Relaxed structures: CsRbO2Cl

In CsRbO2Cl, every Rb atom was replaced by Li, Na or K. Each began in the structure of CsRbO2Cl, and the atoms and the lattice relaxed within its symmetry.

CsRbO2Cl (Cm), relaxed in SOGGA (VASP):
{"group": "Cm", "cell": {"a": 7.649, "b": 4.857, "c": 7.97, "beta": 106.54}, "sites": [["Cl", "2a", 0.2293, 0.5, 0.2769], ["Cs", "2a", 0.4983, 0.5, 0.0016], ["O", "4b", 0.2225, 0.1379, 0.7502], ["Rb", "2a", 0.4531, 0, 0.5219]]}

CsLiO2Cl (Cm), relaxed in PBEsol (our DFT code) (doubtful: two programs disagree under PBEsol):
{"group": "Cm", "cell": {"a": 8.788, "b": 3.746, "c": 8.162, "beta": 120.14}, "sites": [["Cl", "2a", 0.3484, 0.5, 0.3107], ["Cs", "2a", 0.0007, 0, 0.9992], ["Li", "2a", 0.497, 0, 0.5163], ["O", "4b", 0.1398, 0.1771, 0.7373]]}

CsLiO2Cl (Cm), relaxed in SOGGA (VASP):
{"group": "Cm", "cell": {"a": 8.746, "b": 3.741, "c": 8.104, "beta": 119.7}, "sites": [["Cl", "2a", 0.3459, 0.5, 0.3121], ["Cs", "2a", 0.0007, 0, 0.9998], ["Li", "2a", 0.4966, 0, 0.5157], ["O", "4b", 0.1413, 0.1785, 0.7366]]}

CsLiO2Cl (Cm), relaxed in HSE06 (our DFT code):
{"group": "Cm", "cell": {"a": 8.911, "b": 3.805, "c": 8.27, "beta": 120.09}, "sites": [["Cl", "2a", 0.3441, 0.5, 0.3125], ["Cs", "2a", 0.4973, 0.5, 0.0047], ["Li", "2a", 0.499, 0, 0.5222], ["O", "4b", 0.1426, 0.1718, 0.7306]]}

CsLiO2Cl (Cm), relaxed in HSEsol+SOC (our DFT code):
{"group": "Cm", "cell": {"a": 8.759, "b": 3.755, "c": 8.098, "beta": 119.86}, "sites": [["Cl", "2a", 0.3449, 0.5, 0.3123], ["Cs", "2a", 0.4991, 0.5, 0.0003], ["Li", "2a", 0.4985, 0, 0.5191], ["O", "4b", 0.1416, 0.1731, 0.7344]]}

CsNaO2Cl (Cm), unstable to distortion according to a learned potential, relaxed in PBEsol (our DFT code):
{"group": "Cm", "cell": {"a": 7.03, "b": 4.349, "c": 7.654, "beta": 105.7}, "sites": [["Cl", "2a", 0.2479, 0.5, 0.3215], ["Cs", "2a", 0.0041, 0, 0.0085], ["Na", "2a", 0.4584, 0, 0.5267], ["O", "4b", 0.2076, 0.1534, 0.722]]}

CsNaO2Cl (Cm), unstable to distortion according to a learned potential, relaxed in SOGGA (VASP):
{"group": "Cm", "cell": {"a": 7.008, "b": 4.334, "c": 7.653, "beta": 105.52}, "sites": [["Cl", "2a", 0.2475, 0.5, 0.3214], ["Cs", "2a", 0.0049, 0, 0.0092], ["Na", "2a", 0.4573, 0, 0.5267], ["O", "4b", 0.208, 0.1549, 0.7217]]}

CsKO2Cl (Cm), relaxed in SOGGA (VASP):
{"group": "Cm", "cell": {"a": 7.416, "b": 4.744, "c": 7.844, "beta": 106.38}, "sites": [["Cl", "2a", 0.2328, 0.5, 0.2907], ["Cs", "2a", 0.0002, 0, 0.004], ["K", "2a", 0.4528, 0, 0.5238], ["O", "4b", 0.2199, 0.1412, 0.7411]]}

CsKO2Cl (Cm), held on the lattice of CsRbO2Cl, relaxed in r2SCAN (our DFT code):
{"group": "Cm", "cell": {"a": 7.723, "b": 4.911, "c": 8.075, "beta": 106.6}, "sites": [["Cl", "2a", 0.2333, 0.5, 0.2926], ["Cs", "2a", 0.4994, 0.5, 0.0014], ["K", "2a", 0.4533, 0, 0.5267], ["O", "4b", 0.2199, 0.136, 0.74]]}

CsKO2Cl (Cm), held on the lattice of CsRbO2Cl, relaxed in PBEsol (our DFT code):
{"group": "Cm", "cell": {"a": 7.653, "b": 4.861, "c": 7.972, "beta": 106.57}, "sites": [["Cl", "2a", 0.2321, 0.5, 0.2891], ["Cs", "2a", 0.4984, 0.5, 0.002], ["K", "2a", 0.4543, 0, 0.5246], ["O", "4b", 0.2204, 0.1372, 0.7425]]}

CsKO2Cl (Cm), held on the lattice of CsRbO2Cl, relaxed in SOGGA (VASP):
{"group": "Cm", "cell": {"a": 7.659, "b": 4.861, "c": 7.964, "beta": 106.5}, "sites": [["Cl", "2a", 0.232, 0.5, 0.2886], ["Cs", "2a", 0.4987, 0.5, 0.0025], ["K", "2a", 0.4541, 0, 0.5241], ["O", "4b", 0.2205, 0.1381, 0.7427]]}

CsKO2Cl (Cm), held on the lattice of CsRbO2Cl, relaxed in HSE06 (our DFT code):
{"group": "Cm", "cell": {"a": 7.771, "b": 5.024, "c": 8.024, "beta": 106.62}, "sites": [["Cl", "2a", 0.2295, 0.5, 0.2893], ["Cs", "2a", 0.003, 0, 0.9997], ["K", "2a", 0.4451, 0, 0.5258], ["O", "4b", 0.224, 0.131, 0.7429]]}

CsKO2Cl (Cm), held on the lattice of CsRbO2Cl, relaxed in HSEsol+SOC (our DFT code):
{"group": "Cm", "cell": {"a": 7.622, "b": 4.897, "c": 7.962, "beta": 106.69}, "sites": [["Cl", "2a", 0.2322, 0.5, 0.2895], ["Cs", "2a", 0.499, 0.5, 0.002], ["K", "2a", 0.4546, 0, 0.5252], ["O", "4b", 0.22, 0.1335, 0.742]]}
